Hf2SnO (Cc)

This crystal was modelled from Hf2ZrO (Cc) by replacing Zr by Sn.

Structure relaxed by r2SCAN in our DFT code. Relaxed separately: the hybrid HSE06 (our DFT code), PBEsol (our DFT code) and the machine-learned potential MACE-MPA-0.

Computing times, on virtual CPUs of a shared AMD EPYC server
Method | k-points | One run
r2SCAN (our DFT code) | 8×8×7 | 4.2 min on 1 CPU
PBEsol (our DFT code) | 8×8×7 | 2.6 min on 1 CPU
r2SCAN (our DFT code, second run) | 8×8×7 | 2.6 min on 1 CPU
MS-B86bl (VASP) | 8×8×7 | not given
HSE06 (our DFT code) | 7×7×6 | 2.1 min on 8 CPUs
MACE-MPA-0 | n/a | under 1 s on 1 CPU
One run is the wall time to compute the 8-atom cell from scratch, at fixed geometry with those k-points, plus any analysis of its bands, orbitals and charges, which differs between methods.

The cell's proportions changed by 36% as it relaxed. To within 0.02 Å, the relaxed crystal has the higher symmetry Fdd2. In a test of crystals so near a higher symmetry, about one in twenty had stopped over 1 meV per atom short of its minimum. HSE06 tends to make a metal's bands too wide and its moments too large, so a GGA is often nearer to measurement. The density of states is a broadened average over interpolated bands, and can be 20% or more from the value at the Fermi level itself.

The crystal is monoclinic (Cc). Its primitive cell in POSCAR format:
Hf2SnO
1.0
2.6861 -4.8589 -0.7239
5.5511 0.0938 -0.7239
-3.4312 1.9849 5.9491
O Sn Hf
2 2 4
Direct
0.1734 0.9234 0.249
0.9234 0.1734 0.749
0.5516 0.8016 0.0054
0.8016 0.5516 0.5054
0.8716 0.135 0.9968
0.135 0.8716 0.4968
0.4597 0.2231 0.4968
0.2231 0.4597 0.9968

At 0 K, PBEsol finds no imaginary vibration at the zone centre.

Property | r2SCAN | HSE06 | PBEsol | MACE-MPA-0
Formation energy (eV/atom) | −1.446 | −1.395 | −1.420 | −1.428
Volume per atom (Å³) | 18.19 | 18.21 | 17.82 | 17.93
Bulk modulus (GPa) | 135 | 136 | 136 | 115
Density of states at E_F (states/eV per atom) | 0.24 | 0.18 | 0.28 | n/a
Shear modulus (GPa) | 50 | 52 | 50 | 28
Debye temperature from elasticity (K) | 268 | 274 | 266 | 201
Highest phonon at Γ (cm⁻¹) | n/a | 533 | 532 | 467

It has no band gap in r2SCAN, and the states at the Fermi level are mainly Hf d. It has none in HSE06 either.